Relaxed structures: TiMoCN

One point defect at a time was put into TiMoCN: C vacancy; N vacancy. The perfect cell has 36 atoms. Its lattice was held, and the atoms relaxed.

TiMoCN (P3), relaxed in r2SCAN:
{"group": "P3", "cell": {"a": 5.135, "c": 5.694}, "sites": [["C", "3d", 0.3996, 0.3976, 0.5034], ["Mo", "1b", "1/3", "2/3", 0.7435], ["Mo", "1c", "2/3", "1/3", 0.2609], ["Mo", "1c", "2/3", "1/3", 0.7468], ["N", "3d", 0.3834, 0.3822, 0.9992], ["Ti", "1a", 0, 0, 0.5006], ["Ti", "1a", 0, 0, 0.9954], ["Ti", "1b", "1/3", "2/3", 0.2449]]}

TiMoCN (P3), relaxed in PBEsol:
{"group": "P3", "cell": {"a": 5.099, "c": 5.661}, "sites": [["C", "3d", 0.4016, 0.0015, 0.4968], ["Mo", "1b", "1/3", "2/3", 0.2546], ["Mo", "1c", "2/3", "1/3", 0.252], ["Mo", "1c", "2/3", "1/3", 0.7414], ["N", "3d", 0.3848, 0.0012, 0.001], ["Ti", "1a", 0, 0, 0.0037], ["Ti", "1a", 0, 0, 0.5002], ["Ti", "1b", "1/3", "2/3", 0.7546]]}

A neutral C vacancy in TiMoCN (P3), 36-atom cell, relaxed in r2SCAN:
35
Lattice="-5.1347 0 -5.6945 2.5674 4.4468 -5.6945 2.5674 -4.4468 -5.6945" pbc="T T T"
C -1.028 -1.69 -14.255
Ti 0.156 -0.012 -14.277
C -1.034 1.666 -14.263
N -0.972 -1.71 -11.389
Ti 0 -0.002 -11.372
N 1.964 0 -11.362
N -0.988 1.711 -11.392
Mo 0.009 -3.038 -9.997
Mo -2.56 1.535 -9.958
Mo 0.022 3.017 -9.98
Mo -2.548 -1.535 -9.947
Mo 2.52 -1.487 -9.9
Mo 2.532 1.478 -9.924
C -1.048 -1.998 -8.554
C -2.902 0.014 -8.561
C 1.871 0.017 -8.554
C 1.502 -2.765 -8.546
Ti -0.203 0.018 -8.547
C -1.066 2.028 -8.548
C 1.533 2.755 -8.544
Mo -2.572 1.518 -7.179
Mo 2.532 1.491 -7.171
Mo 0.037 -2.954 -7.113
Ti -2.574 -1.533 -7.1
Ti 2.538 -1.491 -7.091
Ti 0.03 2.992 -7.014
N 1.601 -2.762 -5.66
N -0.972 -1.721 -5.695
Ti -5.109 -0.003 -5.699
N -3.14 -0.004 -5.742
Ti 0.005 -0.007 -5.68
N 1.973 0.006 -5.694
N -0.973 1.709 -5.695
N 1.585 2.749 -5.678
Ti 0.088 -0.002 -2.859

A neutral C vacancy in TiMoCN (P3), 36-atom cell, relaxed in PBEsol:
35
Lattice="-5.099 0 -5.6606 2.5495 4.4159 -5.6606 2.5495 -4.4159 -5.6606" pbc="T T T"
C -1.022 -1.685 -14.168
Ti 0.164 -0.011 -14.191
C -1.027 1.663 -14.176
N -0.969 -1.704 -11.32
Ti 0.001 -0.002 -11.308
N 1.96 0.003 -11.293
N -0.985 1.703 -11.326
Mo 0.01 -3.01 -9.941
Mo -2.531 -1.523 -9.895
Mo 2.506 -1.476 -9.851
Mo -2.541 1.523 -9.906
Mo 2.515 1.469 -9.87
Mo 0.02 2.99 -9.93
C 1.488 -2.736 -8.493
C -1.049 -1.99 -8.502
C -2.867 0.011 -8.51
Ti -0.208 0.016 -8.491
C 1.867 0.012 -8.5
C -1.062 2.013 -8.498
C 1.514 2.726 -8.491
Mo 0.032 -2.938 -7.061
Ti -2.554 -1.519 -7.059
Ti 2.523 -1.479 -7.052
Mo -2.551 1.51 -7.124
Mo 2.516 1.478 -7.118
Ti 0.025 2.974 -6.984
N -0.968 -1.715 -5.662
Ti -5.078 -0.003 -5.669
N -3.116 -0.004 -5.701
N 1.964 0.007 -5.657
N -0.97 1.706 -5.661
N 1.58 -2.734 -5.627
Ti 0.002 -0.005 -5.646
N 1.567 2.724 -5.644
Ti 0.102 -0.003 -2.84

A neutral N vacancy in TiMoCN (P3), 36-atom cell, relaxed in r2SCAN:
35
Lattice="-5.1347 0 -5.6945 2.5674 4.4468 -5.6945 2.5674 -4.4468 -5.6945" pbc="T T T"
C -1.005 -1.735 -14.256
Ti 0.071 0.01 -14.283
C 2.133 -0.003 -14.272
C -1.028 1.724 -14.263
N -0.988 -1.758 -11.391
Ti -0.036 0.006 -11.381
N 1.923 0.007 -11.388
N -1.004 1.767 -11.379
Mo 2.563 1.459 -9.953
Mo 0.033 -2.971 -9.95
Mo -2.586 -1.494 -9.921
Mo 2.564 -1.445 -9.932
Mo -2.575 1.498 -9.931
Mo 0.038 2.953 -9.901
C 1.542 -2.652 -8.563
C -1.026 -1.821 -8.58
C 1.988 0.013 -8.554
C -1.02 1.776 -8.564
C 1.576 2.669 -8.559
C -3.06 0.001 -8.485
Ti -0.055 -0.022 -8.546
Mo -0.008 -2.984 -7.17
Mo -2.554 1.536 -7.185
Mo 2.557 1.486 -7.17
Ti -2.547 -1.555 -7.139
Ti 2.56 -1.477 -7.102
Ti 0.002 2.971 -7.084
N 1.572 -2.791 -5.694
N -0.994 -1.699 -5.69
Ti -5.104 0.001 -5.685
Ti -0.02 0.003 -5.662
N 1.962 0.009 -5.676
N -1.01 1.71 -5.692
N 1.583 2.789 -5.687
Ti -0.019 0.014 -2.821

A neutral N vacancy in TiMoCN (P3), 36-atom cell, relaxed in PBEsol:
35
Lattice="-5.099 0 -5.6606 2.5495 4.4159 -5.6606 2.5495 -4.4159 -5.6606" pbc="T T T"
C -1.003 -1.726 -14.169
Ti 0.077 0.016 -14.194
C 2.139 -0.006 -14.187
C -1.026 1.724 -14.174
N -0.986 -1.752 -11.321
Ti -0.037 0.004 -11.318
N 1.919 0.006 -11.321
N -1 1.758 -11.31
Mo 0.032 -2.949 -9.896
Mo -2.572 -1.482 -9.872
Mo 2.55 -1.435 -9.884
Mo 2.547 1.448 -9.901
Mo -2.559 1.487 -9.88
Mo 0.037 2.926 -9.852
C 1.524 -2.613 -8.511
C -1.033 -1.825 -8.523
Ti -0.056 -0.027 -8.49
C 1.982 0.011 -8.503
C -1.018 1.771 -8.51
C 1.557 2.636 -8.506
C -3.043 0.001 -8.441
Mo -0.005 -2.962 -7.116
Ti -2.532 -1.533 -7.093
Ti 2.544 -1.464 -7.059
Mo -2.536 1.523 -7.134
Mo 2.541 1.473 -7.115
Ti 0.004 2.949 -7.043
N 1.564 -2.765 -5.658
N -0.989 -1.697 -5.656
Ti -5.053 0.002 -5.652
N -1.005 1.706 -5.658
N 1.577 2.763 -5.653
Ti -0.021 0.003 -5.632
N 1.955 0.009 -5.641
Ti -0.035 0.015 -2.802
